Relaxed structures: RbKMnF6

Films of RbKMnF6 with (110) faces were cut to different thicknesses. Each has the bulk's composition, and bare surfaces. The in-plane lattice was held at the bulk's, and all atoms relaxed.

RbKMnF6 (F-43m), spin-polarized, relaxed in HSE06:
{"group": "F-43m", "cell": {"a": 8.478}, "sites": [["F", "24g", 0.0374, 0.25, 0.75], ["K", "4b", 0, 0, 0.5], ["Mn", "4d", 0.25, 0.25, 0.75], ["Rb", "4a", 0, 0, 0]]}

The (110) surface of RbKMnF6 (F-43m), 5.9 Å film, spin-polarized, relaxed in HSE06:
18
Lattice="8.4782 0 0 0 5.995 0 0 0 18.5072" pbc="T T F"
F 6.472 1.318 6.69
F 6.472 4.677 6.69
Rb 4.316 2.998 7.638
F 4.581 0 7.812
Mn 6.391 0 7.896
F 8.18 0 8.047
K 8.215 2.998 8.055
F 6.301 1.264 9.208
F 6.301 4.731 9.208
F 2.061 1.733 9.3
F 2.061 4.262 9.3
K 3.976 0 10.452
F 3.941 2.998 10.46
Mn 2.151 2.998 10.612
F 0.342 2.998 10.695
Rb 0.077 0 10.869
F 2.233 1.68 11.817
F 2.233 4.315 11.817

The (110) surface of RbKMnF6 (F-43m), 5.9 Å film, spin-polarized, relaxed in PBEsol:
18
Lattice="8.3374 0 0 0 5.8954 0 0 0 18.5072" pbc="T T F"
F 6.361 1.322 6.686
F 6.361 4.573 6.686
Rb 4.243 2.948 7.685
F 4.466 0 7.817
Mn 6.283 0 7.895
F 8.081 0 8.039
K 8.091 2.948 8.067
F 6.196 1.268 9.216
F 6.196 4.627 9.216
F 2.027 1.679 9.291
F 2.027 4.216 9.291
K 3.923 0 10.44
F 3.912 2.948 10.468
Mn 2.114 2.948 10.613
F 0.297 2.948 10.69
Rb 0.074 0 10.822
F 2.192 1.626 11.822
F 2.192 4.27 11.822

The (110) surface of RbKMnF6 (F-43m), 5.9 Å film, spin-polarized, relaxed in r2SCAN:
18
Lattice="8.3089 0 0 0 5.8753 0 0 0 18.5072" pbc="T T F"
F 6.347 1.32 6.675
F 6.347 4.556 6.675
Rb 4.199 2.938 7.654
F 4.447 0 7.803
Mn 6.263 0 7.884
F 8.06 0 8.04
K 8.08 2.938 8.06
F 6.171 1.269 9.203
F 6.171 4.606 9.203
F 2.016 1.669 9.304
F 2.016 4.207 9.304
K 3.926 0 10.447
F 3.905 2.938 10.467
Mn 2.109 2.938 10.623
F 0.292 2.938 10.705
Rb 0.045 0 10.853
F 2.193 1.618 11.833
F 2.193 4.257 11.833

The (110) surface of RbKMnF6 (F-43m), 8.8 Å film, spin-polarized, relaxed in HSE06:
27
Lattice="8.4782 0 0 0 5.995 0 0 0 21.4549" pbc="T T F"
F 6.399 1.32 6.575
F 6.399 4.675 6.575
Rb 4.315 2.998 7.73
F 4.563 0 7.801
Mn 6.368 0 7.776
F 8.17 0 7.858
K 8.181 2.998 7.978
F 6.341 1.277 9.083
F 6.341 4.718 9.083
F 2.145 1.732 9.444
F 2.145 4.263 9.444
Rb 0.031 0 10.727
K 4.328 0 10.727
F 0.339 2.998 10.727
Mn 2.151 2.998 10.727
F 3.947 2.998 10.727
F 2.145 1.732 12.011
F 2.145 4.263 12.011
F 6.341 1.277 12.372
F 6.341 4.718 12.372
K 8.181 2.998 13.477
F 8.17 0 13.597
F 4.563 0 13.654
Mn 6.368 0 13.679
Rb 4.315 2.998 13.725
F 6.399 1.32 14.88
F 6.399 4.675 14.88

The (110) surface of RbKMnF6 (F-43m), 8.8 Å film, spin-polarized, relaxed in PBEsol:
27
Lattice="8.3374 0 0 0 5.8954 0 0 0 21.4549" pbc="T T F"
F 6.294 1.324 6.607
F 6.294 4.571 6.607
F 4.45 0 7.839
Mn 6.263 0 7.812
Rb 4.249 2.948 7.791
F 8.072 0 7.892
K 8.062 2.948 8.011
F 6.234 1.281 9.127
F 6.234 4.614 9.127
F 2.105 1.678 9.438
F 2.105 4.218 9.438
Rb 0.017 0 10.727
K 4.253 0 10.727
F 0.292 2.948 10.727
Mn 2.111 2.948 10.727
F 3.914 2.948 10.727
F 2.105 1.678 12.017
F 2.105 4.218 12.017
F 6.234 1.281 12.328
F 6.234 4.614 12.328
K 8.062 2.948 13.443
F 4.45 0 13.615
Mn 6.263 0 13.642
F 8.072 0 13.563
Rb 4.249 2.948 13.664
F 6.294 1.324 14.848
F 6.294 4.571 14.848

The (110) surface of RbKMnF6 (F-43m), 8.8 Å film, spin-polarized, relaxed in r2SCAN:
27
Lattice="8.3089 0 0 0 5.8753 0 0 0 21.4549" pbc="T T F"
F 6.277 1.322 6.604
F 6.277 4.553 6.604
F 4.429 0 7.836
Mn 6.242 0 7.811
Rb 4.208 2.938 7.762
F 8.051 0 7.892
K 8.059 2.938 8.004
F 6.211 1.28 9.125
F 6.211 4.595 9.125
F 2.099 1.667 9.439
F 2.099 4.209 9.439
Rb 0.011 0 10.727
K 4.227 0 10.727
F 0.288 2.938 10.727
Mn 2.107 2.938 10.727
F 3.908 2.938 10.727
F 2.099 1.667 12.016
F 2.099 4.209 12.016
F 6.211 1.28 12.33
F 6.211 4.595 12.33
K 8.059 2.938 13.451
F 4.429 0 13.619
Mn 6.242 0 13.644
F 8.051 0 13.563
Rb 4.208 2.938 13.693
F 6.277 1.322 14.851
F 6.277 4.553 14.851

The (110) surface of RbKMnF6 (F-43m), 11.8 Å film, spin-polarized, relaxed in HSE06:
36
Lattice="8.4782 0 0 0 5.995 0 0 0 24.4026" pbc="T T F"
F 6.41 1.318 6.587
F 6.41 4.677 6.587
Rb 4.307 2.998 7.648
F 4.558 0 7.789
Mn 6.365 0 7.792
F 8.162 0 7.896
K 8.176 2.998 7.979
F 6.318 1.274 9.1
F 6.318 4.721 9.1
F 2.097 1.734 9.333
F 2.097 4.261 9.333
Mn 2.144 2.998 10.616
F 3.943 2.998 10.567
K 4.273 0 10.663
F 0.338 2.998 10.69
Rb 0.016 0 10.773
F 2.187 1.718 11.886
F 2.187 4.277 11.886
F 6.426 1.279 12.517
F 6.426 4.716 12.517
Rb 4.255 2.998 13.629
F 4.577 0 13.712
K 0.034 2.998 13.739
Mn 6.383 0 13.786
F 8.182 0 13.836
F 6.336 1.263 15.07
F 6.336 4.732 15.07
F 2.079 1.724 15.303
F 2.079 4.271 15.303
K 3.937 0 16.423
F 3.923 2.998 16.507
F 0.319 2.998 16.613
Mn 2.126 2.998 16.61
Rb 0.068 0 16.755
F 2.171 1.679 17.815
F 2.171 4.316 17.815

The (110) surface of RbKMnF6 (F-43m), 11.8 Å film, spin-polarized, relaxed in PBEsol:
36
Lattice="8.3374 0 0 0 5.8954 0 0 0 24.4026" pbc="T T F"
F 6.308 1.323 6.643
F 6.308 4.573 6.643
Rb 4.239 2.948 7.741
F 4.447 0 7.852
Mn 6.262 0 7.852
F 8.067 0 7.953
K 8.062 2.948 8.037
F 6.214 1.278 9.167
F 6.214 4.617 9.167
F 2.06 1.68 9.362
F 2.06 4.215 9.362
F 3.909 2.948 10.611
K 4.202 0 10.692
F 0.29 2.948 10.723
Mn 2.103 2.948 10.652
Rb 0.008 0 10.791
F 2.141 1.663 11.927
F 2.141 4.232 11.927
F 6.309 1.284 12.476
F 6.309 4.611 12.476
Rb 4.177 2.948 13.612
F 4.459 0 13.68
K 0.033 2.948 13.71
Mn 6.271 0 13.75
F 8.078 0 13.792
F 6.229 1.268 15.041
F 6.229 4.628 15.041
F 2.046 1.669 15.235
F 2.046 4.226 15.235
K 3.894 0 16.366
F 3.898 2.948 16.449
F 0.279 2.948 16.55
Mn 2.093 2.948 16.55
Rb 0.071 0 16.661
F 2.139 1.625 17.76
F 2.139 4.27 17.76

The (110) surface of RbKMnF6 (F-43m), 11.8 Å film, spin-polarized, relaxed in r2SCAN:
36
Lattice="8.3089 0 0 0 5.8753 0 0 0 24.4026" pbc="T T F"
F 6.286 1.32 6.632
F 6.286 4.555 6.632
Rb 4.203 2.938 7.721
F 4.425 0 7.846
Mn 6.239 0 7.843
F 8.045 0 7.943
K 8.044 2.938 8.029
F 6.192 1.278 9.157
F 6.192 4.597 9.157
F 2.058 1.668 9.377
F 2.058 4.207 9.377
F 3.904 2.938 10.624
K 4.191 0 10.702
F 0.285 2.938 10.732
Mn 2.098 2.938 10.667
Rb 0.008 0 10.784
F 2.133 1.655 11.942
F 2.133 4.221 11.942
F 6.287 1.283 12.461
F 6.287 4.592 12.461
Rb 4.163 2.938 13.618
F 4.44 0 13.67
Mn 6.253 0 13.736
K 0.037 2.938 13.7
F 8.059 0 13.779
F 6.212 1.27 15.025
F 6.212 4.606 15.025
F 2.038 1.66 15.245
F 2.038 4.216 15.245
K 3.889 0 16.373
F 3.89 2.938 16.46
F 0.271 2.938 16.557
Mn 2.085 2.938 16.559
Rb 0.048 0 16.682
F 2.132 1.617 17.77
F 2.132 4.258 17.77
